Relaxed structures: B2NP

Films of B2NP with (11-20) faces were cut to different thicknesses. Each has the bulk's composition, and bare surfaces. Indices refer to the conventional cell of the ordered crystal (R3m). The in-plane lattice was held at the bulk's, and all atoms relaxed.

The (11-20) surface of B2NP (R3m), 4.3 Å film, relaxed in LDA (VASP):
12
Lattice="5.0595 0 0 -1.6345 4.705 0 0 0 15.8757" pbc="T T F"
P 0.874 2.887 6.149
N 4.074 0.699 6.705
B 1.197 4.686 6.665
B 4.241 2.164 6.887
P 1.592 0.651 7.938
B 1.801 2.547 7.938
N 3.32 2.988 7.938
B 3.225 4.703 7.938
B 4.241 2.164 8.988
N 4.074 0.699 9.171
B 1.197 4.686 9.211
P 0.874 2.887 9.726

The (11-20) surface of B2NP (R3m), 5.8 Å film, relaxed in LDA (VASP):
16
Lattice="5.0595 0 0 -1.6345 4.705 0 0 0 17.3135" pbc="T T F"
P 0.797 2.908 5.948
N 4.103 0.674 6.734
B 1.189 4.638 6.655
B 4.22 2.183 6.814
B 3.449 4.512 7.303
N 3.243 3.044 7.391
B 1.802 2.553 7.621
P 1.669 0.661 7.937
P 0.852 3.013 9.376
B 2.619 0.2 9.693
N 4.06 0.691 9.922
B 4.267 2.16 10.011
B 3.403 4.536 10.5
N 3.286 3.027 10.579
B 2.006 2.286 10.659
P 1.614 0.555 11.365

The (11-20) surface of B2NP (R3m), 7.2 Å film, relaxed in LDA (VASP):
20
Lattice="5.0595 0 0 -1.6345 4.705 0 0 0 18.7514" pbc="T T F"
P 0.88 2.866 6.091
B 1.217 4.646 6.666
N 4.1 0.683 6.854
B 4.253 2.164 6.976
B 1.839 2.48 7.823
P 1.638 0.625 7.866
N 3.344 2.956 7.984
B 3.253 4.695 8.008
B 2.686 0.125 9.376
N 4.173 0.568 9.376
B 4.052 2.326 9.376
P 0.857 2.978 9.376
B 3.253 4.695 10.743
N 3.344 2.956 10.767
P 1.638 0.625 10.885
B 1.839 2.48 10.929
B 4.253 2.164 11.775
N 4.1 0.683 11.897
B 1.217 4.646 12.085
P 0.88 2.866 12.66

The (11-20) surface of B2NP (R3m), 8.6 Å film, relaxed in LDA (VASP):
24
Lattice="5.0595 0 0 -1.6345 4.705 0 0 0 20.1892" pbc="T T F"
P 0.873 2.862 6.066
B 1.223 4.627 6.679
N 4.104 0.673 6.903
B 4.257 2.163 6.999
B 1.847 2.475 7.786
P 1.651 0.622 7.878
N 3.344 2.958 7.982
B 3.271 4.678 8.029
P 0.855 2.973 9.314
B 2.686 0.11 9.392
B 4.059 2.33 9.425
N 4.172 0.583 9.456
N 3.355 2.935 10.733
B 1.869 2.463 10.797
B 3.242 4.683 10.764
P 1.672 0.62 10.875
N 4.162 0.605 12.207
B 4.088 2.326 12.161
P 0.833 2.974 12.311
B 2.664 0.122 12.404
B 3.44 4.516 13.191
N 3.287 3.025 13.286
B 2.04 2.275 13.51
P 1.69 0.509 14.123
